Relaxed structures: Ir18FeSn17

A second Fe atom was put on Sn sites at different distances from the first, in Fe-doped IrSn. All runs used one cell of 36 atoms, in which the atoms and the lattice relaxed.

Ir18FeSn17 (R3m), spin-polarized, relaxed in PBEsol:
{"group": "R3m", "cell": {"a": 11.881, "c": 16.771}, "sites": [["Fe", "3a", 0, 0, 0.9709], ["Ir", "9b", 0.1038, 0.2076, 0.0529], ["Ir", "9b", 0.1056, 0.2112, 0.8926], ["Ir", "9b", 0.1101, 0.2202, 0.5546], ["Ir", "9b", 0.1101, 0.5551, 0.0555], ["Ir", "9b", 0.1105, 0.2209, 0.7218], ["Ir", "9b", 0.111, 0.222, 0.2229], ["Sn", "3a", 0, 0, 0.3064], ["Sn", "3a", 0, 0, 0.6382], ["Sn", "9b", 0.2192, 0.4384, 0.136], ["Sn", "9b", 0.2198, 0.4396, 0.8083], ["Sn", "9b", 0.2218, 0.1109, 0.8056], ["Sn", "18c", 0.002, 0.3349, 0.639]]}

Ir18FeSn17 (R3m), spin-polarized, relaxed in r2SCAN:
{"group": "R3m", "cell": {"a": 11.912, "c": 16.902}, "sites": [["Fe", "3a", 0, 0, 0.9709], ["Ir", "9b", 0.106, 0.212, 0.0526], ["Ir", "9b", 0.1074, 0.2147, 0.8923], ["Ir", "9b", 0.1099, 0.555, 0.056], ["Ir", "9b", 0.1104, 0.2209, 0.2226], ["Ir", "9b", 0.1104, 0.2209, 0.5548], ["Ir", "9b", 0.1104, 0.2209, 0.7218], ["Sn", "3a", 0, 0, 0.3073], ["Sn", "3a", 0, 0, 0.6381], ["Sn", "9b", 0.2196, 0.4392, 0.137], ["Sn", "9b", 0.2207, 0.4414, 0.8066], ["Sn", "9b", 0.2207, 0.1104, 0.8063], ["Sn", "18c", 0.0008, 0.3336, 0.6389]]}

Ir9FeSn8 (C2/m), close pair, spin-polarized, relaxed in PBEsol:
{"group": "C2/m", "cell": {"a": 13.104, "b": 11.766, "c": 8.835, "beta": 97.84}, "sites": [["Fe", "4i", 0.1291, 0.5, 0.5407], ["Ir", "2b", 0, 0.5, 0], ["Ir", "2c", 0, 0, 0.5], ["Ir", "4g", 0, 0.1687, 0], ["Ir", "4h", 0, 0.345, 0.5], ["Ir", "4i", 0.1693, 0.5, 0.825], ["Ir", "4i", 0.1802, 0, 0.35], ["Ir", "8j", 0.1649, 0.1638, 0.8374], ["Ir", "8j", 0.1665, 0.3507, 0.3469], ["Sn", "4i", 0.0174, 0, 0.802], ["Sn", "4i", 0.1955, 0.5, 0.1307], ["Sn", "8j", 0.0277, 0.3353, 0.8032], ["Sn", "8j", 0.1373, 0.1716, 0.5306], ["Sn", "8j", 0.1929, 0.174, 0.1505]]}

Ir9FeSn8 (C2/m), close pair, spin-polarized, relaxed in r2SCAN:
{"group": "C2/m", "cell": {"a": 13.19, "b": 11.83, "c": 8.869, "beta": 98.15}, "sites": [["Fe", "4i", 0.1295, 0.5, 0.5344], ["Ir", "2b", 0, 0.5, 0], ["Ir", "2c", 0, 0, 0.5], ["Ir", "4g", 0, 0.1688, 0], ["Ir", "4h", 0, 0.3401, 0.5], ["Ir", "4i", 0.1693, 0.5, 0.8261], ["Ir", "4i", 0.1779, 0, 0.3433], ["Ir", "8j", 0.165, 0.1635, 0.8356], ["Ir", "8j", 0.1653, 0.3447, 0.343], ["Sn", "4i", 0.0187, 0, 0.8032], ["Sn", "4i", 0.1947, 0.5, 0.1341], ["Sn", "8j", 0.0289, 0.3353, 0.8036], ["Sn", "8j", 0.1388, 0.1687, 0.5292], ["Sn", "8j", 0.1938, 0.173, 0.1464]]}

Ir9FeSn8 (Cm), far pair, spin-polarized, relaxed in PBEsol:
{"group": "Cm", "cell": {"a": 13.104, "b": 11.802, "c": 8.821, "beta": 97.74}, "sites": [["Fe", "2a", 0.3544, 0, 0.9718], ["Fe", "2a", 0.4788, 0.5, 0.6949], ["Ir", "2a", 0.0005, 0.5, 0.5026], ["Ir", "2a", 0.1666, 0, 0.8333], ["Ir", "2a", 0.1667, 0.5, 0.3333], ["Ir", "2a", 0.3328, 0.5, 0.1641], ["Ir", "2a", 0.336, 0, 0.6843], ["Ir", "2a", 0.4974, 0.5, 0.9824], ["Ir", "4b", 0.0017, 0.1568, 0.5087], ["Ir", "4b", 0.1667, 0.1669, 0.3333], ["Ir", "4b", 0.1667, 0.3349, 0.8333], ["Ir", "4b", 0.3316, 0.1569, 0.158], ["Ir", "4b", 0.3401, 0.3449, 0.6663], ["Ir", "4b", 0.4932, 0.1551, 0.0004], ["Sn", "2a", 0.0279, 0, 0.2961], ["Sn", "2a", 0.1398, 0.5, 0.0285], ["Sn", "2a", 0.1936, 0.5, 0.6381], ["Sn", "2a", 0.3054, 0, 0.3706], ["Sn", "4b", 0.025, 0.3308, 0.3092], ["Sn", "4b", 0.1339, 0.17, 0.0265], ["Sn", "4b", 0.1994, 0.17, 0.6402], ["Sn", "4b", 0.3083, 0.3308, 0.3575], ["Sn", "4b", 0.3611, 0.3306, 0.9713], ["Sn", "4b", 0.4723, 0.1694, 0.6954]]}

Ir9FeSn8 (started in Cm), far pair, spin-polarized, relaxed in r2SCAN:
{"group": "C2/m", "cell": {"a": 13.191, "b": 11.847, "c": 8.866, "beta": 98.02}, "sites": [["Fe", "4i", 0.1924, 0, 0.635], ["Ir", "2b", 0, 0.5, 0], ["Ir", "2c", 0, 0, 0.5], ["Ir", "4g", 0, 0.1651, 0], ["Ir", "4h", 0, 0.3352, 0.5], ["Ir", "4i", 0.1652, 0.5, 0.8306], ["Ir", "4i", 0.1662, 0, 0.3434], ["Ir", "8j", 0.1672, 0.1599, 0.8247], ["Ir", "8j", 0.1714, 0.3401, 0.3309], ["Sn", "4i", 0.029, 0.5, 0.305], ["Sn", "4i", 0.1407, 0, 0.0311], ["Sn", "8j", 0.0294, 0.1689, 0.3066], ["Sn", "8j", 0.1401, 0.3304, 0.0228], ["Sn", "8j", 0.1951, 0.3332, 0.6358]]}
